Computed properties of WMoCV (P3m1)

This crystal was built from WMoCSi (P3m1; itself made from MoC by substitution) by replacing Si by V.

Method
PBEsol: plane-wave DFT, gave the structure
MACE-MPA-0: machine-learned potential, relaxed for itself

Computing times, on virtual CPUs of a shared Intel Xeon (Granite Rapids) server
Method | k-points | One run
PBEsol | 16×16×6 | 48 s on 1 CPU
r2SCAN | 16×16×6 | 74 s on 1 CPU
MACE-MPA-0 | n/a | under 1 s on 1 CPU
One run is the wall time to compute the 4-atom cell from scratch, at fixed geometry with those k-points, plus any analysis of its bands, orbitals and charges, which differs between methods.

A machine-learned potential finds that this structure, once disturbed, distorts and gains at least 106 meV per atom. The formation energy's elemental references include diamond-cubic C. The plasma energy is the unscreened one, from the bands' slopes on the Fermi surface, which was sampled on a fine grid of its own, and not on the k-mesh. It is not the plasmon's energy, which is shifted by transitions between bands. Among metals that have been measured, Drude fits to optical data mostly come within 10% of such values for simple and noble metals. They are up to about 40% lower for transition metals and their compounds, and lower still for strongly correlated ones. The mean over directions is a root mean square, and can be far from the value in any one direction: here the values in the basal plane and along c differ by a factor of up to 3.0. Spin-orbit coupling can matter with W: in tests on metals with 5d elements, it lowered the plasma energy by 5% typically and 17% at most. The product ρλ of resistivity and mean free path follows from the Fermi surface alone, which was sampled on a fine grid of its own, and not on the k-mesh. It assumes one mean free path λ for all electrons, and gives neither ρ nor λ by itself. The smaller it is, the less resistivity a thin film's or wire's surfaces add. As a guide to real films it is rough: among metals that have been measured, fits to resistivity against thickness match it for some, and are larger for most, at times tenfold. The mean over directions is a harmonic one, and can be far from the value in any one direction: here the values in the basal plane and along c differ by a factor of up to 8.3. Spin-orbit coupling can matter with W: in tests on W and Pt, it raised ρλ by 10 to 25%.

Properties
Property | PBEsol | MACE-MPA-0
Formation energy (eV/atom) | 0.179 | 0.151
Volume per atom (Å³) | 12.77 | 13.25
Drude plasma energy (mean over directions), in eV | 4.58 | n/a
Resistivity times mean free path, ρλ (mean over directions), in 10⁻¹⁶ Ω m² | 8.5 | n/a

It has no band gap in PBEsol, and the states at the Fermi level are mainly V d and Mo d.

Stability
At 0 K, PBEsol finds it unstable, with imaginary vibration at the zone centre (down to 76i cm⁻¹). In PBEsol it is unstable against its elements.

Structure
Trigonal, P3m1 (No. 156), with a = 2.804 Å, c = 7.501 Å
C 1b (1/3, 2/3, 0.251)
V 1b (1/3, 2/3, 0.750)
Mo 1a (0, 0, 0.439)
W 1a (0, 0, 0.061)